Relaxed structures: Ge2Si

In Ge2Si, one Ge atom in 32 (site 2 of 3) was replaced by Al, P or Bi. All runs used one cell of 48 atoms, in which the atoms and the lattice relaxed.

Al substituting for Ge (site 2 of 3) in Ge2Si (C2221), 1 in 32, relaxed in r2SCAN:
{"group": "C2", "cell": {"a": 13.888, "b": 16.606, "c": 10.801, "beta": 129.66}, "sites": [["Al", "2a", 0, 0.5425, 0], ["Ge", "2a", 0, 0.0436, 0], ["Ge", "2b", 0, 0.2061, 0.5], ["Ge", "2b", 0, 0.7061, 0.5], ["Ge", "4c", 0.0855, 0.2511, 0.9223], ["Ge", "4c", 0.0874, 0.75, 0.9241], ["Ge", "4c", 0.109, 0.3035, 0.7264], ["Ge", "4c", 0.1103, 0.8028, 0.7282], ["Ge", "4c", 0.1176, 0.4468, 0.2304], ["Ge", "4c", 0.1182, 0.9469, 0.228], ["Ge", "4c", 0.1311, 0.6967, 0.2694], ["Ge", "4c", 0.1326, 0.1972, 0.2726], ["Ge", "4c", 0.1385, 0.0545, 0.7701], ["Ge", "4c", 0.1403, 0.5535, 0.7738], ["Ge", "4c", 0.1636, 0.4998, 0.5777], ["Ge", "4c", 0.1641, 0.9991, 0.5776], ["Ge", "4c", 0.2482, 0.7928, 0.4974], ["Ge", "4c", 0.2499, 0.9573, 0.9975], ["Si", "4c", 0.0679, 0.6141, 0.3946], ["Si", "4c", 0.0699, 0.1139, 0.3974], ["Si", "4c", 0.0768, 0.8852, 0.3952], ["Si", "4c", 0.0806, 0.3843, 0.3994], ["Si", "4c", 0.1719, 0.136, 0.103], ["Si", "4c", 0.1742, 0.6358, 0.1052], ["Si", "4c", 0.1824, 0.3646, 0.1077], ["Si", "4c", 0.1832, 0.865, 0.1041]]}

Al substituting for Ge (site 2 of 3) in Ge2Si (C2221), 1 in 32, relaxed in PBEsol:
{"group": "C2", "cell": {"a": 13.536, "b": 16.584, "c": 10.666, "beta": 128.99}, "sites": [["Al", "2a", 0, 0.545, 0], ["Ge", "2a", 0, 0.0465, 0], ["Ge", "2b", 0, 0.2031, 0.5], ["Ge", "2b", 0, 0.7035, 0.5], ["Ge", "4c", 0.0827, 0.2516, 0.9169], ["Ge", "4c", 0.0851, 0.7501, 0.9193], ["Ge", "4c", 0.1091, 0.4482, 0.2298], ["Ge", "4c", 0.111, 0.9485, 0.227], ["Ge", "4c", 0.1151, 0.3022, 0.7244], ["Ge", "4c", 0.1169, 0.8015, 0.727], ["Ge", "4c", 0.1315, 0.0528, 0.771], ["Ge", "4c", 0.1342, 0.5526, 0.7764], ["Ge", "4c", 0.1383, 0.6977, 0.2695], ["Ge", "4c", 0.1402, 0.1987, 0.2739], ["Ge", "4c", 0.1657, 0.5001, 0.5832], ["Ge", "4c", 0.1674, 0.9988, 0.5835], ["Ge", "4c", 0.2474, 0.7951, 0.4962], ["Ge", "4c", 0.2499, 0.9546, 0.9971], ["Si", "4c", 0.0714, 0.8857, 0.3983], ["Si", "4c", 0.0762, 0.3843, 0.4047], ["Si", "4c", 0.0762, 0.6136, 0.3973], ["Si", "4c", 0.079, 0.1132, 0.4012], ["Si", "4c", 0.1734, 0.3644, 0.1046], ["Si", "4c", 0.175, 0.8647, 0.1011], ["Si", "4c", 0.1768, 0.1368, 0.0989], ["Si", "4c", 0.1796, 0.6358, 0.1007]]}

P substituting for Ge (site 2 of 3) in Ge2Si (C2221), 1 in 32, relaxed in r2SCAN:
{"group": "C2", "cell": {"a": 13.894, "b": 16.549, "c": 10.8, "beta": 129.72}, "sites": [["Ge", "2a", 0, 0.9569, 0], ["Ge", "2b", 0, 0.2929, 0.5], ["Ge", "2b", 0, 0.7933, 0.5], ["Ge", "4c", 0.0857, 0.0005, 0.4217], ["Ge", "4c", 0.0858, 0.4991, 0.4224], ["Ge", "4c", 0.1082, 0.5518, 0.2247], ["Ge", "4c", 0.1106, 0.0535, 0.2281], ["Ge", "4c", 0.1171, 0.1974, 0.7291], ["Ge", "4c", 0.1178, 0.6968, 0.7283], ["Ge", "4c", 0.1317, 0.9471, 0.7709], ["Ge", "4c", 0.1321, 0.4476, 0.7742], ["Ge", "4c", 0.1392, 0.8031, 0.2708], ["Ge", "4c", 0.1416, 0.3033, 0.2761], ["Ge", "4c", 0.1641, 0.2508, 0.0802], ["Ge", "4c", 0.1648, 0.7509, 0.0779], ["Ge", "4c", 0.2484, 0.7051, 0.4955], ["Ge", "4c", 0.2486, 0.0441, 0.9984], ["P", "2a", 0, 0.4539, 0], ["Si", "4c", 0.065, 0.3652, 0.8975], ["Si", "4c", 0.0682, 0.8648, 0.8955], ["Si", "4c", 0.0764, 0.1367, 0.8966], ["Si", "4c", 0.079, 0.6357, 0.8991], ["Si", "4c", 0.1717, 0.8858, 0.6023], ["Si", "4c", 0.1724, 0.385, 0.6053], ["Si", "4c", 0.181, 0.614, 0.6026], ["Si", "4c", 0.1817, 0.1132, 0.6072]]}

P substituting for Ge (site 2 of 3) in Ge2Si (C2221), 1 in 32, relaxed in PBEsol:
{"group": "C2", "cell": {"a": 13.615, "b": 16.48, "c": 10.68, "beta": 129.24}, "sites": [["Ge", "2a", 0, 0.9544, 0], ["Ge", "2b", 0, 0.2954, 0.5], ["Ge", "2b", 0, 0.7957, 0.5], ["Ge", "4c", 0.0826, 0.4986, 0.4166], ["Ge", "4c", 0.0833, 0.0006, 0.4162], ["Ge", "4c", 0.1102, 0.1986, 0.7284], ["Ge", "4c", 0.1105, 0.6976, 0.7273], ["Ge", "4c", 0.1135, 0.5502, 0.2233], ["Ge", "4c", 0.1169, 0.0523, 0.227], ["Ge", "4c", 0.133, 0.802, 0.2719], ["Ge", "4c", 0.1352, 0.3021, 0.2771], ["Ge", "4c", 0.1383, 0.9484, 0.7711], ["Ge", "4c", 0.1398, 0.4485, 0.7761], ["Ge", "4c", 0.1673, 0.2507, 0.0864], ["Ge", "4c", 0.1678, 0.7511, 0.0836], ["Ge", "4c", 0.2477, 0.0469, 0.998], ["Ge", "4c", 0.2487, 0.7026, 0.4957], ["P", "2a", 0, 0.453, 0], ["Si", "4c", 0.0709, 0.1372, 0.8998], ["Si", "4c", 0.0735, 0.3657, 0.9027], ["Si", "4c", 0.075, 0.6358, 0.9036], ["Si", "4c", 0.0762, 0.8646, 0.8984], ["Si", "4c", 0.1729, 0.6136, 0.5992], ["Si", "4c", 0.1742, 0.1125, 0.6052], ["Si", "4c", 0.1763, 0.8859, 0.5984], ["Si", "4c", 0.1774, 0.3851, 0.6026]]}

Bi substituting for Ge (site 2 of 3) in Ge2Si (C2221), 1 in 32, relaxed in r2SCAN:
{"group": "C2", "cell": {"a": 13.935, "b": 16.693, "c": 10.851, "beta": 129.62}, "sites": [["Bi", "2a", 0, 0.5456, 0], ["Ge", "2a", 0, 0.0435, 0], ["Ge", "2b", 0, 0.205, 0.5], ["Ge", "2b", 0, 0.7059, 0.5], ["Ge", "4c", 0.0845, 0.7528, 0.9214], ["Ge", "4c", 0.0855, 0.2498, 0.9222], ["Ge", "4c", 0.1092, 0.8023, 0.7273], ["Ge", "4c", 0.1126, 0.301, 0.7295], ["Ge", "4c", 0.118, 0.9471, 0.2278], ["Ge", "4c", 0.1284, 0.4378, 0.2446], ["Ge", "4c", 0.132, 0.698, 0.2741], ["Ge", "4c", 0.1321, 0.1969, 0.2718], ["Ge", "4c", 0.1372, 0.0529, 0.7699], ["Ge", "4c", 0.1404, 0.5534, 0.7728], ["Ge", "4c", 0.1612, 0.9995, 0.5754], ["Ge", "4c", 0.1642, 0.4998, 0.5785], ["Ge", "4c", 0.2488, 0.4574, 0.0006], ["Ge", "4c", 0.2493, 0.7932, 0.5005], ["Si", "4c", 0.0677, 0.6135, 0.3955], ["Si", "4c", 0.0696, 0.1137, 0.3964], ["Si", "4c", 0.0769, 0.8854, 0.3952], ["Si", "4c", 0.0789, 0.3825, 0.405], ["Si", "4c", 0.1718, 0.1356, 0.1032], ["Si", "4c", 0.1824, 0.8662, 0.1031], ["Si", "4c", 0.1837, 0.3625, 0.1057], ["Si", "4c", 0.1931, 0.6487, 0.1228]]}

Bi substituting for Ge (site 2 of 3) in Ge2Si (C2221), 1 in 32, relaxed in PBEsol:
{"group": "C2", "cell": {"a": 13.661, "b": 16.623, "c": 10.738, "beta": 129.23}, "sites": [["Bi", "2a", 0, 0.5498, 0], ["Ge", "2a", 0, 0.0457, 0], ["Ge", "2b", 0, 0.2023, 0.5], ["Ge", "2b", 0, 0.7037, 0.5], ["Ge", "4c", 0.0813, 0.7529, 0.9157], ["Ge", "4c", 0.0831, 0.2498, 0.9173], ["Ge", "4c", 0.1111, 0.948, 0.2272], ["Ge", "4c", 0.1152, 0.8014, 0.7263], ["Ge", "4c", 0.1197, 0.4391, 0.2424], ["Ge", "4c", 0.12, 0.2991, 0.7295], ["Ge", "4c", 0.1309, 0.0508, 0.7705], ["Ge", "4c", 0.1343, 0.5523, 0.7727], ["Ge", "4c", 0.1387, 0.1978, 0.2723], ["Ge", "4c", 0.1391, 0.699, 0.2758], ["Ge", "4c", 0.165, 0.9995, 0.5816], ["Ge", "4c", 0.1668, 0.4996, 0.5832], ["Ge", "4c", 0.2478, 0.4553, 0.9995], ["Ge", "4c", 0.2496, 0.7956, 0.5015], ["Si", "4c", 0.0726, 0.8856, 0.3992], ["Si", "4c", 0.0735, 0.382, 0.409], ["Si", "4c", 0.0756, 0.6132, 0.399], ["Si", "4c", 0.0777, 0.1132, 0.3997], ["Si", "4c", 0.1742, 0.8664, 0.0992], ["Si", "4c", 0.1755, 0.3626, 0.1022], ["Si", "4c", 0.1766, 0.1356, 0.1001], ["Si", "4c", 0.2013, 0.6505, 0.1217]]}
